Relaxed structures: Ir12Co2Ru

In Ir12Co2Ru, every Ru atom was replaced by Fe or Ni. Each began in the structure of Ir12Co2Ru, and the atoms and the lattice relaxed within its symmetry.

Ir12FeCo2 (I4/m), spin-polarized, relaxed in PBEsol (VASP):
{"group": "I4/m", "cell": {"a": 5.968, "c": 11.316}, "sites": [["Co", "4e", 0, 0, 0.3337], ["Fe", "2a", 0, 0, 0], ["Ir", "8h", 0.1013, 0.298, 0.5], ["Ir", "16i", 0.1026, 0.2974, 0.1666]]}
